Computed properties of InGaAs2O8 (C2)

InGaAs2O8 was modelled from GaAsO4 (C2221) by replacing 50% of the Ga by In in an ordered pattern.

How was it computed?
Structure relaxed by r2SCAN in our DFT code. Also run on that structure: the hybrid HSE06 (our DFT code). Relaxed separately: PBEsol (our DFT code).

Computing times, on virtual CPUs of a shared AMD EPYC server
Method | k-points | One run
r2SCAN (our DFT code) | 5×5×4 | 66 s on 1 CPU
PBEsol (our DFT code) | 5×5×4 | 40 s on 1 CPU
r2SCAN+D3(BJ)-ATM (our DFT code) | 5×5×4 | 40 s on 1 CPU
mTASK (VASP) | 5×5×4 | not given
HSE06 (our DFT code) | 3×3×2 | 45 s on 1 CPU
sX-LDA (VASP) | 3×3×2 | not given
HSE06+BSE (VASP) | 6×6×4 | not given
One run is the wall time to compute the 12-atom cell from scratch, at fixed geometry with those k-points, plus any analysis of its bands, orbitals and charges, which differs between methods. The time of a method with +BSE in its name includes its semilocal bands and screening, but not the run whose gap it borrows.

Where are the atoms?
The crystal is monoclinic (C2). Its primitive cell in fractional coordinates:
a, b, c = 4.947, 4.947, 7.512 Å; α, β, γ = 89.63°, 90.37°, 89.33°
O 0.779 0.2314 0.5675
O 0.1907 0.7811 0.0494
O 0.2314 0.779 0.4325
O 0.7811 0.1907 0.9506
O 0.7246 0.6718 0.7912
O 0.2909 0.3223 0.2553
O 0.6718 0.7246 0.2088
O 0.3223 0.2909 0.7447
In 0.18 0.18 0.5
Ga 0.8304 0.8304 0
As 0.6574 0.3405 0.7646
As 0.3405 0.6574 0.2354

What does the calculation predict?
Property | r2SCAN | HSE06 | PBEsol
Band gap (eV) | 3.59 | 4.81 | 2.90
Formation energy (eV/atom) | −1.558 | n/a | −1.438
Volume per atom (Å³) | 15.32 | n/a | 15.54
Mean static permittivity | 5.7 | n/a | 6.1
Bulk modulus (GPa) | n/a | n/a | 13
Harmonic-mean electron mass (m_e) | 0.450 | n/a | 0.452

In r2SCAN the gap is indirect; the valence edge is mainly O p. The machine-learned potential MACE-MPA-0 disagrees on the volume per atom, giving 18.07 Å³. Local-orbital LDA in the program CP2K disagrees on the volume per atom, giving 13.68 Å³. Excitons were added by the Bethe-Salpeter equation (HSE06+BSE, in VASP), on r2SCAN bands moved rigidly to the gap of HSE06. In tests, such excitons' binding energies lay 10 to 90% above those of published calculations. The ions are held still. In a polar crystal their screening weakens the real binding, at times severalfold if it is well under 1 eV. The equation's k-mesh and limited bands can put its refractive index 5% off, or 10% near the absorption edge. HSE06's gap is often 1 to 3 eV too narrow in a wide-gap crystal, and about 1 eV in a thin film, which puts the excitons too low by as much, and an index up to 15% too high. In HSE06+BSE, the lowest direct exciton's binding energy is 0.99 eV and the mean refractive index at 589 nm is 1.78. The binding energy counts from the smallest direct gap, and that exciton is dark or weak.

What is known of its stability?
At 0 K, r2SCAN finds no imaginary vibration at the zone centre.